Crystal record: Mg4Pt2PdZn (R-3m)

Mg4Pt2PdZn was derived from Mg4Pt2PdAg (R-3m) by replacing Ag by Zn.

How was it computed?
r2SCAN: meta-GGA DFT, gave the structure
HSE06: hybrid DFT, relaxed for itself
PBEsol: plane-wave DFT, relaxed for itself

Computing times, on virtual CPUs of a shared AMD EPYC server
Method | k-points | One run
r2SCAN | 10×10×10 | 79 s on 1 CPU
PBEsol | 10×10×10 | 49 s on 1 CPU
r2SCAN+rVV10+SOC | 10×10×10 | 76 s on 4 CPUs
HSE06 | 8×8×8 | 68 s on 8 CPUs
HISS | 8×8×8 | 74 s on 8 CPUs
One run is the wall time to compute the 8-atom cell from scratch, at fixed geometry with those k-points, plus any analysis of its bands, orbitals and charges, which differs between methods.

HSE06 tends to make a metal's bands too wide and its moments too large, so a GGA is often nearer to measurement. The density of states is a broadened average over interpolated bands, and can be 20% or more from the value at the Fermi level itself.

Where are the atoms?
The crystal is trigonal (R-3m). Its primitive cell in POSCAR format:
Mg4Pt2PdZn
1.0
2.2345 3.8702 0
-2.2345 3.8702 0
0 -2.5802 7.3271
Mg Pd Zn Pt
4 1 1 2
Direct
0.1229 0.1229 0.3688
0.8771 0.8771 0.6312
0.3728 0.3728 0.1184
0.6272 0.6272 0.8816
0 0 0
0.5 0.5 0.5
0.2477 0.2477 0.743
0.7523 0.7523 0.257

What does the calculation predict?
Formation energy (eV/atom): r2SCAN gives −0.691, HSE06 gives −0.755, PBEsol gives −0.630
Volume per atom (Å³): r2SCAN gives 15.84, HSE06 gives 16.02, PBEsol gives 15.72
Bulk modulus (GPa): r2SCAN gives 105, PBEsol gives 104
Density of states at E_F (states/eV per atom): r2SCAN gives 0.32, HSE06 gives 0.27, PBEsol gives 0.34
Shear modulus (GPa): r2SCAN gives 34, PBEsol gives 32
Debye temperature from elasticity (K): r2SCAN gives 264, PBEsol gives 255

It has no band gap in r2SCAN. It has none in HSE06 or HISS either.

What is known of its stability?
At 0 K, PBEsol finds no imaginary vibration at the zone centre.